Relaxed structures: NaBaTiBiO6

Hydrostatic pressure was applied to NaBaTiBiO6. The atoms and the lattice relaxed at each pressure.

NaBaTiBiO6 (F-43m), unstable to distortion according to a learned potential, relaxed in r2SCAN+D3(BJ)-ATM (our DFT code):
{"group": "F-43m", "cell": {"a": 8.077}, "sites": [["Ba", "4c", 0.25, 0.25, 0.25], ["Bi", "4a", 0, 0, 0], ["Na", "4d", 0.25, 0.25, 0.75], ["O", "24f", 0, 0, 0.2577], ["Ti", "4b", 0, 0, 0.5]]}

NaBaTiBiO6 (F-43m), at 3 GPa, relaxed in r2SCAN (our DFT code):
{"group": "F-43m", "cell": {"a": 8.046}, "sites": [["Ba", "4c", 0.25, 0.25, 0.25], ["Bi", "4a", 0, 0, 0], ["Na", "4d", 0.25, 0.25, 0.75], ["O", "24f", 0, 0, 0.2577], ["Ti", "4b", 0, 0, 0.5]]}

NaBaTiBiO6 (F-43m), at 3 GPa, relaxed in PBE (GPAW):
{"group": "F-43m", "cell": {"a": 8.125}, "sites": [["Ba", "4c", 0.25, 0.25, 0.25], ["Bi", "4a", 0, 0, 0], ["Na", "4d", 0.25, 0.25, 0.75], ["O", "24f", 0, 0, 0.258], ["Ti", "4b", 0, 0, 0.5]]}

NaBaTiBiO6 (F-43m), at 3 GPa, relaxed in LDA (our DFT code):
{"group": "F-43m", "cell": {"a": 7.957}, "sites": [["Ba", "4c", 0.25, 0.25, 0.25], ["Bi", "4a", 0, 0, 0], ["Na", "4d", 0.25, 0.25, 0.75], ["O", "24f", 0, 0, 0.2585], ["Ti", "4b", 0, 0, 0.5]]}

NaBaTiBiO6 (F-43m), at 3 GPa, relaxed in r2SCAN+D3(BJ)-ATM (our DFT code):
{"group": "F-43m", "cell": {"a": 8.028}, "sites": [["Ba", "4c", 0.25, 0.25, 0.25], ["Bi", "4a", 0, 0, 0], ["Na", "4d", 0.25, 0.25, 0.75], ["O", "24f", 0, 0, 0.2577], ["Ti", "4b", 0, 0, 0.5]]}

NaBaTiBiO6 (F-43m), at 6 GPa, relaxed in r2SCAN (our DFT code):
{"group": "F-43m", "cell": {"a": 8.0}, "sites": [["Ba", "4c", 0.25, 0.25, 0.25], ["Bi", "4a", 0, 0, 0], ["Na", "4d", 0.25, 0.25, 0.75], ["O", "24f", 0, 0, 0.2577], ["Ti", "4b", 0, 0, 0.5]]}

NaBaTiBiO6 (F-43m), at 6 GPa, relaxed in PBE (GPAW):
{"group": "F-43m", "cell": {"a": 8.073}, "sites": [["Ba", "4c", 0.25, 0.25, 0.25], ["Bi", "4a", 0, 0, 0], ["Na", "4d", 0.25, 0.25, 0.75], ["O", "24f", 0, 0, 0.2579], ["Ti", "4b", 0, 0, 0.5]]}

NaBaTiBiO6 (F-43m), at 6 GPa, relaxed in LDA (our DFT code):
{"group": "F-43m", "cell": {"a": 7.914}, "sites": [["Ba", "4c", 0.25, 0.25, 0.25], ["Bi", "4a", 0, 0, 0], ["Na", "4d", 0.25, 0.25, 0.75], ["O", "24f", 0, 0, 0.2584], ["Ti", "4b", 0, 0, 0.5]]}

NaBaTiBiO6 (F-43m), at 6 GPa, relaxed in r2SCAN+D3(BJ)-ATM (our DFT code):
{"group": "F-43m", "cell": {"a": 7.983}, "sites": [["Ba", "4c", 0.25, 0.25, 0.25], ["Bi", "4a", 0, 0, 0], ["Na", "4d", 0.25, 0.25, 0.75], ["O", "24f", 0, 0, 0.2577], ["Ti", "4b", 0, 0, 0.5]]}

NaBaTiBiO6 (F-43m), at 12 GPa, relaxed in r2SCAN (our DFT code):
{"group": "F-43m", "cell": {"a": 7.918}, "sites": [["Ba", "4c", 0.25, 0.25, 0.25], ["Bi", "4a", 0, 0, 0], ["Na", "4d", 0.25, 0.25, 0.75], ["O", "24f", 0, 0, 0.2577], ["Ti", "4b", 0, 0, 0.5]]}

NaBaTiBiO6 (F-43m), at 12 GPa, relaxed in LDA (our DFT code):
{"group": "F-43m", "cell": {"a": 7.836}, "sites": [["Ba", "4c", 0.25, 0.25, 0.25], ["Bi", "4a", 0, 0, 0], ["Na", "4d", 0.25, 0.25, 0.75], ["O", "24f", 0, 0, 0.2584], ["Ti", "4b", 0, 0, 0.5]]}

NaBaTiBiO6 (F-43m), at 12 GPa, relaxed in r2SCAN+D3(BJ)-ATM (our DFT code):
{"group": "F-43m", "cell": {"a": 7.903}, "sites": [["Ba", "4c", 0.25, 0.25, 0.25], ["Bi", "4a", 0, 0, 0], ["Na", "4d", 0.25, 0.25, 0.75], ["O", "24f", 0, 0, 0.2577], ["Ti", "4b", 0, 0, 0.5]]}
